Relaxed structures: Ta2MoPd9

Biaxial strain was applied to Ta2MoPd9 in the (001) plane. Positive strain is tensile. The atoms and the rest of the lattice relaxed, so that the only stress is the imposed one.

Ta2MoPd9 (P4/mmm), spin-polarized, relaxed in PBEsol (VASP):
{"group": "P4/mmm", "cell": {"a": 3.916, "c": 11.733}, "sites": [["Mo", "1a", 0, 0, 0], ["Pd", "1c", 0.5, 0.5, 0], ["Pd", "2e", 0, 0.5, 0.5], ["Pd", "2h", 0.5, 0.5, 0.3365], ["Pd", "4i", 0, 0.5, 0.1713], ["Ta", "2g", 0, 0, 0.3288]]}

Ta2MoPd9 (P4/mmm), +1.2% biaxial strain in the (001) plane, spin-polarized, relaxed in PBEsol (VASP):
{"group": "P4/mmm", "cell": {"a": 3.963, "c": 11.568}, "sites": [["Mo", "1a", 0, 0, 0], ["Pd", "1c", 0.5, 0.5, 0], ["Pd", "2e", 0, 0.5, 0.5], ["Pd", "2h", 0.5, 0.5, 0.3362], ["Pd", "4i", 0, 0.5, 0.1715], ["Ta", "2g", 0, 0, 0.3287]]}

Ta2MoPd9 (P4/mmm), +2.4% biaxial strain in the (001) plane, spin-polarized, relaxed in PBEsol (VASP):
{"group": "P4/mmm", "cell": {"a": 4.01, "c": 11.397}, "sites": [["Mo", "1a", 0, 0, 0], ["Pd", "1c", 0.5, 0.5, 0], ["Pd", "2e", 0, 0.5, 0.5], ["Pd", "2h", 0.5, 0.5, 0.336], ["Pd", "4i", 0, 0.5, 0.1716], ["Ta", "2g", 0, 0, 0.3287]]}

Ta2MoPd9 (P4/mmm), +3.6% biaxial strain in the (001) plane, spin-polarized, relaxed in PBEsol (VASP):
{"group": "P4/mmm", "cell": {"a": 4.057, "c": 11.223}, "sites": [["Mo", "1a", 0, 0, 0], ["Pd", "1c", 0.5, 0.5, 0], ["Pd", "2e", 0, 0.5, 0.5], ["Pd", "2h", 0.5, 0.5, 0.3357], ["Pd", "4i", 0, 0.5, 0.1716], ["Ta", "2g", 0, 0, 0.3286]]}

Ta2MoPd9 (P4/mmm), +3.6% biaxial strain in the (001) plane, other dimensions held, spin-polarized, relaxed in PBEsol (VASP):
{"group": "P4/mmm", "cell": {"a": 4.057, "c": 11.733}, "sites": [["Mo", "1a", 0, 0, 0], ["Pd", "1c", 0.5, 0.5, 0], ["Pd", "2e", 0, 0.5, 0.5], ["Pd", "2h", 0.5, 0.5, 0.3374], ["Pd", "4i", 0, 0.5, 0.1741], ["Ta", "2g", 0, 0, 0.328]]}
